Relaxed structures: MoCo2B4

The outermost plane of Co on both faces of a (001) film of MoCo2B4 was replaced by Mn, Fe or Ru. The film has 14 atoms in its cell. They relaxed, at the in-plane lattice that an earlier step gave it.

A (001) film of MoCo2B4, about 12 Å thick, relaxed in r2SCAN (our DFT code):
14
Lattice="3.0313 0 0 0 3.0066 0 0 0 23.7514" pbc="T T F"
Co 1.516 1.503 6.571
B 0 0 6.835
B 0 1.503 7.824
Mo 1.516 0 8.785
B 0 1.503 9.701
B 0 0 10.657
Co 1.516 1.503 11.087
Co 0 0 12.664
B 1.516 1.503 13.095
B 1.516 0 14.05
Mo 0 1.503 14.967
B 1.516 0 15.927
B 1.516 1.503 16.917
Co 0 0 17.181

A (001) film of MoCo2B4, about 12 Å thick, with Ru for the outermost Co, relaxed in PBEsol (Quantum ESPRESSO):
14
Lattice="3.0313 0 0 0 3.0066 0 0 0 23.5904" pbc="T T F"
Ru 1.516 1.503 6.326
B 0 0 6.704
B 0 1.503 7.798
Mo 1.516 0 8.726
B 0 1.503 9.631
B 0 0 10.582
Co 1.516 1.503 11.002
Co 0 0 12.588
B 1.516 1.503 13.008
B 1.516 0 13.96
Mo 0 1.503 14.865
B 1.516 0 15.792
B 1.516 1.503 16.886
Ru 0 0 17.265

A (001) film of MoCo2B4, about 12 Å thick, with Ru for the outermost Co, relaxed in r2SCAN (our DFT code):
14
Lattice="3.0313 0 0 0 3.0066 0 0 0 23.5904" pbc="T T F"
Ru 1.516 1.503 6.303
B 0 0 6.679
B 0 1.503 7.781
Mo 1.516 0 8.714
B 0 1.503 9.625
B 0 0 10.578
Co 1.516 1.503 11.001
Co 0 0 12.589
B 1.516 1.503 13.012
B 1.516 0 13.965
Mo 0 1.503 14.876
B 1.516 0 15.809
B 1.516 1.503 16.912
Ru 0 0 17.287
